Relaxed structures: C10H8Br2F2Sb2Pt

Biaxial strain was applied to C10H8Br2F2Sb2Pt in the (100) plane. Positive strain is tensile. The atoms and the rest of the lattice relaxed, so that the only stress is the imposed one.

C10H8Br2F2Sb2Pt (P-1), relaxed in HSE06+D3 (VASP):
{"group": "P-1", "cell": {"a": 4.006, "b": 8.836, "c": 10.048, "alpha": 90.84, "beta": 93.45, "gamma": 98.16}, "sites": [["Br", "2i", 0.1527, 0.2288, 0.4281], ["C", "2i", 0.329, 0.2565, 0.609], ["C", "2i", 0.3584, 0.406, 0.6604], ["C", "2i", 0.374, 0.6279, 0.1141], ["C", "2i", 0.419, 0.1286, 0.6691], ["C", "2i", 0.4986, 0.5426, 0.214], ["F", "2i", 0.0142, 0.1734, 0.1283], ["H", "2i", 0.2691, 0.491, 0.5962], ["H", "2i", 0.2694, 0.5748, 0.0204], ["H", "2i", 0.3789, 0.0185, 0.618], ["H", "2i", 0.4784, 0.4199, 0.1951], ["Pt", "1a", 0, 0, 0], ["Sb", "2i", 0.4256, 0.8583, 0.1344]]}

C10H8Br2F2Sb2Pt (P-1), -1% biaxial strain in the (100) plane, relaxed in HSE06+D3 (VASP):
{"group": "P-1", "cell": {"a": 4.02, "b": 8.74, "c": 9.952, "alpha": 91.24, "beta": 92.43, "gamma": 96.97}, "sites": [["Br", "2i", 0.1459, 0.2289, 0.426], ["C", "2i", 0.3235, 0.2568, 0.6071], ["C", "2i", 0.3517, 0.408, 0.6588], ["C", "2i", 0.3768, 0.6268, 0.1166], ["C", "2i", 0.415, 0.1273, 0.6666], ["C", "2i", 0.4953, 0.4597, 0.7843], ["F", "2i", 0.0073, 0.8234, 0.8723], ["H", "2i", 0.2606, 0.494, 0.595], ["H", "2i", 0.2699, 0.5732, 0.0232], ["H", "2i", 0.3738, 0.0159, 0.6156], ["H", "2i", 0.4863, 0.4164, 0.1965], ["Pt", "1a", 0, 0, 0], ["Sb", "2i", 0.4261, 0.8592, 0.1365]]}

C10H8Br2F2Sb2Pt (P-1), -1% biaxial strain in the (100) plane, relaxed in rVV10 (our DFT code):
{"group": "P-1", "cell": {"a": 4.039, "b": 8.629, "c": 9.714, "alpha": 84.35, "beta": 89.9, "gamma": 85.9}, "sites": [["Br", "2i", 0.1377, 0.7661, 0.4125], ["C", "2i", 0.3252, 0.7409, 0.5997], ["C", "2i", 0.3554, 0.3728, 0.1181], ["C", "2i", 0.3762, 0.5851, 0.6578], ["C", "2i", 0.3965, 0.877, 0.6526], ["C", "2i", 0.4705, 0.4649, 0.214], ["F", "2i", 0.0579, 0.1948, 0.8695], ["H", "2i", 0.2409, 0.425, 0.0217], ["H", "2i", 0.2953, 0.4946, 0.5978], ["H", "2i", 0.3338, 0.9911, 0.5976], ["H", "2i", 0.4338, 0.5917, 0.1899], ["Pt", "1a", 0, 0, 0], ["Sb", "2i", 0.4412, 0.1334, 0.1439]]}

C10H8Br2F2Sb2Pt (P-1), -1% biaxial strain in the (100) plane, relaxed in r2SCAN+D3(BJ) (our DFT code):
{"group": "P-1", "cell": {"a": 3.966, "b": 8.677, "c": 9.715, "alpha": 93.0, "beta": 90.12, "gamma": 95.64}, "sites": [["Br", "2i", 0.1463, 0.2305, 0.4162], ["C", "2i", 0.3258, 0.2567, 0.6013], ["C", "2i", 0.3611, 0.4098, 0.6563], ["C", "2i", 0.3737, 0.6297, 0.1172], ["C", "2i", 0.4079, 0.124, 0.6582], ["C", "2i", 0.4944, 0.5403, 0.2156], ["F", "2i", 0.0459, 0.8163, 0.8722], ["H", "2i", 0.265, 0.5769, 0.0221], ["H", "2i", 0.2753, 0.4979, 0.5937], ["H", "2i", 0.3587, 0.012, 0.6046], ["H", "2i", 0.47, 0.4154, 0.1939], ["Pt", "1a", 0, 0, 0], ["Sb", "2i", 0.4366, 0.8648, 0.1406]]}

C10H8Br2F2Sb2Pt (P-1), +1% biaxial strain in the (100) plane, relaxed in HSE06+D3 (VASP):
{"group": "P-1", "cell": {"a": 3.986, "b": 8.923, "c": 10.156, "alpha": 91.14, "beta": 94.0, "gamma": 98.43}, "sites": [["Br", "2i", 0.16, 0.2285, 0.4315], ["C", "2i", 0.3341, 0.2555, 0.6118], ["C", "2i", 0.3672, 0.4039, 0.6631], ["C", "2i", 0.3709, 0.6301, 0.1119], ["C", "2i", 0.4195, 0.1285, 0.6717], ["C", "2i", 0.4904, 0.5453, 0.2115], ["F", "2i", 0.0238, 0.1714, 0.129], ["H", "2i", 0.267, 0.5774, 0.0182], ["H", "2i", 0.2816, 0.4882, 0.599], ["H", "2i", 0.3777, 0.0193, 0.6205], ["H", "2i", 0.466, 0.4234, 0.1926], ["Pt", "1a", 0, 0, 0], ["Sb", "2i", 0.4278, 0.8587, 0.1327]]}

C10H8Br2F2Sb2Pt (P-1), +1% biaxial strain in the (100) plane, relaxed in rVV10 (our DFT code):
{"group": "P-1", "cell": {"a": 3.992, "b": 8.804, "c": 9.908, "alpha": 95.62, "beta": 91.62, "gamma": 94.73}, "sites": [["Br", "2i", 0.1484, 0.2338, 0.415], ["C", "2i", 0.3317, 0.2581, 0.6022], ["C", "2i", 0.3559, 0.6302, 0.1144], ["C", "2i", 0.3879, 0.4111, 0.6599], ["C", "2i", 0.3954, 0.1245, 0.6559], ["C", "2i", 0.4611, 0.5399, 0.2115], ["F", "2i", 0.0357, 0.8097, 0.8696], ["H", "2i", 0.2437, 0.5789, 0.0176], ["H", "2i", 0.3139, 0.5001, 0.5991], ["H", "2i", 0.332, 0.0125, 0.6006], ["H", "2i", 0.4177, 0.4154, 0.1877], ["Pt", "1a", 0, 0, 0], ["Sb", "2i", 0.4493, 0.8654, 0.1412]]}

C10H8Br2F2Sb2Pt (P-1), +1% biaxial strain in the (100) plane, relaxed in r2SCAN+D3(BJ) (our DFT code):
{"group": "P-1", "cell": {"a": 3.929, "b": 8.855, "c": 9.908, "alpha": 92.96, "beta": 91.53, "gamma": 96.56}, "sites": [["Br", "2i", 0.1572, 0.2302, 0.4218], ["C", "2i", 0.3343, 0.256, 0.606], ["C", "2i", 0.3689, 0.6321, 0.1132], ["C", "2i", 0.3761, 0.4065, 0.6599], ["C", "2i", 0.4091, 0.1257, 0.6635], ["C", "2i", 0.4804, 0.5443, 0.2124], ["F", "2i", 0.0231, 0.8223, 0.8705], ["H", "2i", 0.2626, 0.58, 0.018], ["H", "2i", 0.2966, 0.493, 0.5968], ["H", "2i", 0.3584, 0.0157, 0.6101], ["H", "2i", 0.4485, 0.4215, 0.1915], ["Pt", "1a", 0, 0, 0], ["Sb", "2i", 0.4405, 0.8631, 0.1367]]}

C10H8Br2F2Sb2Pt (P-1), +2% biaxial strain in the (100) plane, relaxed in HSE06+D3 (VASP):
{"group": "P-1", "cell": {"a": 3.978, "b": 9.021, "c": 10.258, "alpha": 91.05, "beta": 94.98, "gamma": 99.87}, "sites": [["Br", "2i", 0.1733, 0.2267, 0.4339], ["C", "2i", 0.3439, 0.2538, 0.6142], ["C", "2i", 0.3665, 0.6316, 0.1089], ["C", "2i", 0.3773, 0.4007, 0.6656], ["C", "2i", 0.4271, 0.1287, 0.6741], ["C", "2i", 0.4821, 0.5482, 0.2087], ["F", "2i", 0.0572, 0.1706, 0.1289], ["H", "2i", 0.2656, 0.579, 0.0148], ["H", "2i", 0.2938, 0.4838, 0.6014], ["H", "2i", 0.3866, 0.0206, 0.6228], ["H", "2i", 0.4562, 0.4275, 0.1897], ["Pt", "1a", 0, 0, 0], ["Sb", "2i", 0.4254, 0.8584, 0.1306]]}

C10H8Br2F2Sb2Pt (P-1), +2% biaxial strain in the (100) plane, relaxed in rVV10 (our DFT code):
{"group": "P-1", "cell": {"a": 3.973, "b": 8.893, "c": 10.004, "alpha": 95.6, "beta": 92.41, "gamma": 95.61}, "sites": [["Br", "2i", 0.1569, 0.2329, 0.4176], ["C", "2i", 0.3381, 0.2572, 0.6047], ["C", "2i", 0.3527, 0.6316, 0.1113], ["C", "2i", 0.3973, 0.4088, 0.6624], ["C", "2i", 0.398, 0.1249, 0.6583], ["C", "2i", 0.4528, 0.5423, 0.2087], ["F", "2i", 0.0185, 0.8118, 0.8692], ["H", "2i", 0.2422, 0.5804, 0.0142], ["H", "2i", 0.327, 0.497, 0.6016], ["H", "2i", 0.334, 0.0138, 0.6028], ["H", "2i", 0.4056, 0.4188, 0.1849], ["Pt", "1a", 0, 0, 0], ["Sb", "2i", 0.4503, 0.8651, 0.1392]]}

C10H8Br2F2Sb2Pt (P-1), +2% biaxial strain in the (100) plane, relaxed in r2SCAN+D3(BJ) (our DFT code):
{"group": "P-1", "cell": {"a": 3.919, "b": 8.947, "c": 10.004, "alpha": 92.92, "beta": 92.24, "gamma": 97.49}, "sites": [["Br", "2i", 0.1659, 0.2291, 0.425], ["C", "2i", 0.3415, 0.255, 0.6088], ["C", "2i", 0.3645, 0.6332, 0.1105], ["C", "2i", 0.3858, 0.4042, 0.6624], ["C", "2i", 0.413, 0.1261, 0.6663], ["C", "2i", 0.4715, 0.5467, 0.21], ["F", "2i", 0.0054, 0.8245, 0.87], ["H", "2i", 0.26, 0.5813, 0.0152], ["H", "2i", 0.3095, 0.4897, 0.5993], ["H", "2i", 0.3619, 0.017, 0.6129], ["H", "2i", 0.4365, 0.4248, 0.1892], ["Pt", "1a", 0, 0, 0], ["Sb", "2i", 0.4396, 0.8625, 0.1346]]}

C10H8Br2F2Sb2Pt (P-1), +2% biaxial strain in the (100) plane, other dimensions held, relaxed in HSE06+D3 (VASP):
{"group": "P-1", "cell": {"a": 4.005, "b": 9.016, "c": 10.258, "alpha": 91.21, "beta": 93.6, "gamma": 98.0}, "sites": [["Br", "2i", 0.168, 0.2279, 0.4384], ["C", "2i", 0.342, 0.2543, 0.6164], ["C", "2i", 0.3659, 0.6329, 0.1106], ["C", "2i", 0.3807, 0.4018, 0.6662], ["C", "2i", 0.4215, 0.128, 0.6763], ["C", "2i", 0.4789, 0.5483, 0.2099], ["F", "2i", 0.021, 0.1671, 0.1301], ["H", "2i", 0.2637, 0.5811, 0.018], ["H", "2i", 0.3003, 0.4858, 0.6023], ["H", "2i", 0.3762, 0.0197, 0.6263], ["H", "2i", 0.4509, 0.4275, 0.1919], ["Pt", "1a", 0, 0, 0], ["Sb", "2i", 0.4273, 0.8593, 0.1303]]}

C10H8Br2F2Sb2Pt (P-1), +2% biaxial strain in the (100) plane, other dimensions held, relaxed in rVV10 (our DFT code):
{"group": "P-1", "cell": {"a": 4.01, "b": 8.898, "c": 10.009, "alpha": 95.67, "beta": 90.8, "gamma": 94.46}, "sites": [["Br", "2i", 0.1574, 0.2322, 0.4232], ["C", "2i", 0.341, 0.2565, 0.6076], ["C", "2i", 0.3515, 0.6324, 0.113], ["C", "2i", 0.3977, 0.1243, 0.6619], ["C", "2i", 0.4034, 0.4081, 0.6629], ["C", "2i", 0.4484, 0.5433, 0.2103], ["F", "2i", 0.0358, 0.8153, 0.8662], ["H", "2i", 0.2419, 0.5812, 0.0175], ["H", "2i", 0.3312, 0.0134, 0.6084], ["H", "2i", 0.3361, 0.4962, 0.6018], ["H", "2i", 0.4009, 0.4202, 0.1882], ["Pt", "1a", 0, 0, 0], ["Sb", "2i", 0.4479, 0.8649, 0.1377]]}

C10H8Br2F2Sb2Pt (P-1), +2% biaxial strain in the (100) plane, other dimensions held, relaxed in r2SCAN+D3(BJ) (our DFT code):
{"group": "P-1", "cell": {"a": 3.946, "b": 8.949, "c": 10.009, "alpha": 93.01, "beta": 90.96, "gamma": 96.29}, "sites": [["Br", "2i", 0.1643, 0.2297, 0.4293], ["C", "2i", 0.3423, 0.2549, 0.611], ["C", "2i", 0.3632, 0.6347, 0.1117], ["C", "2i", 0.3917, 0.4042, 0.6631], ["C", "2i", 0.4097, 0.1255, 0.6686], ["C", "2i", 0.4662, 0.5474, 0.2109], ["F", "2i", 0.0254, 0.8272, 0.8682], ["H", "2i", 0.258, 0.5833, 0.0177], ["H", "2i", 0.3184, 0.4904, 0.6001], ["H", "2i", 0.3543, 0.0165, 0.6166], ["H", "2i", 0.4284, 0.4258, 0.1911], ["Pt", "1a", 0, 0, 0], ["Sb", "2i", 0.4401, 0.8634, 0.1339]]}
